Relaxed structures: SmCuSb2

Films of SmCuSb2 with (100) faces were cut to different thicknesses. Each has the bulk's composition, and bare surfaces. The in-plane lattice was held at the bulk's, and all atoms relaxed.

SmCuSb2 (P4/nmm), spin-polarized, relaxed in PBEsol (VASP):
{"group": "P4/nmm", "origin": 2, "cell": {"a": 4.34, "c": 9.71}, "sites": [["Cu", "2a", 0.25, 0.75, 0], ["Sb", "2b", 0.25, 0.75, 0.5], ["Sb", "2c", 0.25, 0.25, 0.153], ["Sm", "2c", 0.25, 0.25, 0.7567]]}

SmCuSb2 (P4/nmm), spin-polarized, relaxed in r2SCAN (VASP):
{"group": "P4/nmm", "origin": 2, "cell": {"a": 4.38, "c": 10.145}, "sites": [["Cu", "2a", 0.25, 0.75, 0], ["Sb", "2b", 0.25, 0.75, 0.5], ["Sb", "2c", 0.25, 0.25, 0.1445], ["Sm", "2c", 0.25, 0.25, 0.755]]}

The (100) surface of SmCuSb2 (P4/nmm), 4.3 Å film, spin-polarized, relaxed in PBEsol (VASP):
8
Lattice="4.3396 0 0 0 9.7105 0 0 0 15.1698" pbc="T T F"
Sb 0 9.545 6.087
Sm 2.17 2.208 6.504
Sb 2.17 5.513 6.78
Cu 2.17 8.361 6.804
Cu 0 1.35 8.366
Sb 0 4.198 8.389
Sm 0 7.503 8.665
Sb 2.17 0.165 9.082

The (100) surface of SmCuSb2 (P4/nmm), 4.3 Å film, spin-polarized, relaxed in r2SCAN (our DFT code):
8
Lattice="4.3817 0 0 0 10.1672 0 0 0 15.1698" pbc="T T F"
Sb 0 0.043 5.93
Cu 2.191 9.269 6.714
Sm 2.191 2.356 6.763
Sb 2.191 5.637 6.759
Sb 0 4.53 8.411
Sm 0 7.812 8.407
Cu 0 0.898 8.455
Sb 2.191 10.124 9.24
